Relaxed structures: Pb2ZrNbO6

In Pb2ZrNbO6, one Pb atom in 8 (site 1 of 2) was replaced by Cu, Ga or Ag. All runs used one cell of 40 atoms, in which the atoms and the lattice relaxed.

Cu substituting for Pb (site 1 of 2) in Pb2ZrNbO6 (R3m), 1 in 8, relaxed in r2SCAN:
{"group": "R3m", "cell": {"a": 11.605, "c": 14.393}, "sites": [["Cu", "3a", 0, 0, 0.818], ["Nb", "3a", 0, 0, 0.5055], ["Nb", "9b", 0.0029, 0.5015, 0.5068], ["O", "9b", 0.0798, 0.1596, 0.4169], ["O", "9b", 0.0839, 0.1679, 0.9125], ["O", "9b", 0.1684, 0.0842, 0.579], ["O", "9b", 0.1732, 0.0866, 0.0827], ["O", "18c", 0.002, 0.2487, 0.2454], ["O", "18c", 0.01, 0.2612, 0.748], ["Pb", "3a", 0, 0, 0.2796], ["Pb", "9b", 0.0022, 0.5011, 0.7793], ["Pb", "9b", 0.0071, 0.5035, 0.2805], ["Zr", "3a", 0, 0, 0.0086], ["Zr", "9b", 0.1676, 0.3353, 0.3417]]}

Cu substituting for Pb (site 1 of 2) in Pb2ZrNbO6 (R3m), 1 in 8, relaxed in PBEsol:
{"group": "R3m", "cell": {"a": 11.543, "c": 14.316}, "sites": [["Cu", "3a", 0, 0, 0.8208], ["Nb", "3a", 0, 0, 0.5049], ["Nb", "9b", 0.0022, 0.5011, 0.5064], ["O", "9b", 0.0799, 0.1597, 0.4172], ["O", "9b", 0.084, 0.1681, 0.9134], ["O", "9b", 0.1682, 0.0841, 0.5793], ["O", "9b", 0.1725, 0.0862, 0.0841], ["O", "18c", 0.0015, 0.2484, 0.2462], ["O", "18c", 0.0097, 0.2621, 0.7489], ["Pb", "3a", 0, 0, 0.2765], ["Pb", "9b", 0.002, 0.501, 0.7766], ["Pb", "9b", 0.0074, 0.5037, 0.2782], ["Zr", "3a", 0, 0, 0.0087], ["Zr", "9b", 0.1677, 0.3354, 0.3412]]}

Ga substituting for Pb (site 1 of 2) in Pb2ZrNbO6 (R3m), 1 in 8, relaxed in r2SCAN:
{"group": "R3m", "cell": {"a": 11.614, "c": 14.394}, "sites": [["Ga", "3a", 0, 0, 0.7887], ["Nb", "3a", 0, 0, 0.507], ["Nb", "9b", 0.0006, 0.5003, 0.5074], ["O", "9b", 0.0793, 0.1586, 0.4168], ["O", "9b", 0.0837, 0.1675, 0.9133], ["O", "9b", 0.1695, 0.0847, 0.5787], ["O", "9b", 0.1733, 0.0866, 0.0833], ["O", "18c", 0.0014, 0.2488, 0.2469], ["O", "18c", 0.0093, 0.2616, 0.7495], ["Pb", "3a", 0, 0, 0.2804], ["Pb", "9b", 0.0004, 0.5002, 0.7793], ["Pb", "9b", 0.0022, 0.5011, 0.2824], ["Zr", "3a", 0, 0, 0.0068], ["Zr", "9b", 0.1674, 0.3347, 0.3421]]}

Ga substituting for Pb (site 1 of 2) in Pb2ZrNbO6 (R3m), 1 in 8, relaxed in PBEsol:
{"group": "R3m", "cell": {"a": 11.545, "c": 14.333}, "sites": [["Ga", "3a", 0, 0, 0.7833], ["Nb", "3a", 0, 0, 0.5065], ["Nb", "9b", 0.0004, 0.5002, 0.5069], ["O", "9b", 0.0795, 0.1591, 0.4174], ["O", "9b", 0.0845, 0.169, 0.9154], ["O", "9b", 0.1686, 0.0843, 0.5795], ["O", "9b", 0.1728, 0.0864, 0.0845], ["O", "18c", 0.0012, 0.2491, 0.2477], ["O", "18c", 0.0088, 0.2602, 0.7507], ["Pb", "3a", 0, 0, 0.2783], ["Pb", "9b", 0.0011, 0.5006, 0.2802], ["Pb", "9b", 0.0014, 0.5007, 0.7771], ["Zr", "3a", 0, 0, 0.0055], ["Zr", "9b", 0.1674, 0.3348, 0.3414]]}

Ga substituting for Pb (site 1 of 2) in Pb2ZrNbO6 (R3m), 1 in 8, relaxed in HSE06:
{"group": "R3m", "cell": {"a": 11.595, "c": 14.347}, "sites": [["Ga", "3a", 0, 0, 0.7821], ["Nb", "3a", 0, 0, 0.507], ["Nb", "9b", 0.0044, 0.5022, 0.5094], ["O", "9b", 0.0795, 0.159, 0.4199], ["O", "9b", 0.0835, 0.1669, 0.9103], ["O", "9b", 0.1688, 0.0844, 0.5813], ["O", "9b", 0.1736, 0.0868, 0.0802], ["O", "18c", 0.0015, 0.2448, 0.2458], ["O", "18c", 0.01, 0.2643, 0.7482], ["Pb", "3a", 0, 0, 0.2807], ["Pb", "9b", 0.0106, 0.5053, 0.2838], ["Pb", "9b", 0.167, 0.3339, 0.1148], ["Zr", "3a", 0, 0, 0.0106], ["Zr", "9b", 0.0007, 0.5003, 0.0092]]}

Ag substituting for Pb (site 1 of 2) in Pb2ZrNbO6 (R3m), 1 in 8, relaxed in r2SCAN:
{"group": "R3m", "cell": {"a": 11.62, "c": 14.308}, "sites": [["Ag", "3a", 0, 0, 0.7624], ["Nb", "3a", 0, 0, 0.5067], ["Nb", "9b", 0.1669, 0.3339, 0.8426], ["O", "9b", 0.0798, 0.1596, 0.4178], ["O", "9b", 0.0877, 0.1754, 0.9176], ["O", "9b", 0.167, 0.0835, 0.5811], ["O", "9b", 0.1715, 0.0858, 0.0829], ["O", "18c", 0.004, 0.2487, 0.2469], ["O", "18c", 0.0114, 0.262, 0.7503], ["Pb", "3a", 0, 0, 0.2796], ["Pb", "9b", 0.0037, 0.5018, 0.2812], ["Pb", "9b", 0.0079, 0.504, 0.7785], ["Zr", "3a", 0, 0, 0.0013], ["Zr", "9b", 0.1682, 0.3364, 0.3442]]}

Ag substituting for Pb (site 1 of 2) in Pb2ZrNbO6 (R3m), 1 in 8, relaxed in PBEsol:
{"group": "R3m", "cell": {"a": 11.574, "c": 14.18}, "sites": [["Ag", "3a", 0, 0, 0.7601], ["Nb", "3a", 0, 0, 0.5053], ["Nb", "9b", 0.169, 0.338, 0.8432], ["O", "9b", 0.0801, 0.1603, 0.418], ["O", "9b", 0.0894, 0.1788, 0.9192], ["O", "9b", 0.167, 0.0835, 0.5807], ["O", "9b", 0.1691, 0.0845, 0.084], ["O", "18c", 0.0044, 0.2479, 0.2484], ["O", "18c", 0.0123, 0.2656, 0.7515], ["Pb", "3a", 0, 0, 0.2759], ["Pb", "9b", 0.0049, 0.5024, 0.2795], ["Pb", "9b", 0.0081, 0.5041, 0.7745], ["Zr", "3a", 0, 0, 0.9978], ["Zr", "9b", 0.1693, 0.3387, 0.345]]}

Ag substituting for Pb (site 1 of 2) in Pb2ZrNbO6 (R3m), 1 in 8, relaxed in HSE06:
{"group": "R3m", "cell": {"a": 11.576, "c": 14.308}, "sites": [["Ag", "3a", 0, 0, 0.7563], ["Nb", "3a", 0, 0, 0.5051], ["Nb", "9b", 0.0007, 0.5003, 0.5104], ["O", "9b", 0.08, 0.16, 0.4177], ["O", "9b", 0.0884, 0.1768, 0.9176], ["O", "9b", 0.1665, 0.0833, 0.58], ["O", "9b", 0.1706, 0.0853, 0.0826], ["O", "18c", 0.0044, 0.2477, 0.2469], ["O", "18c", 0.0127, 0.2644, 0.7504], ["Pb", "3a", 0, 0, 0.2788], ["Pb", "9b", 0.0068, 0.5034, 0.2823], ["Pb", "9b", 0.0079, 0.5039, 0.7795], ["Zr", "3a", 0, 0, 0.0034], ["Zr", "9b", 0.1685, 0.337, 0.3446]]}
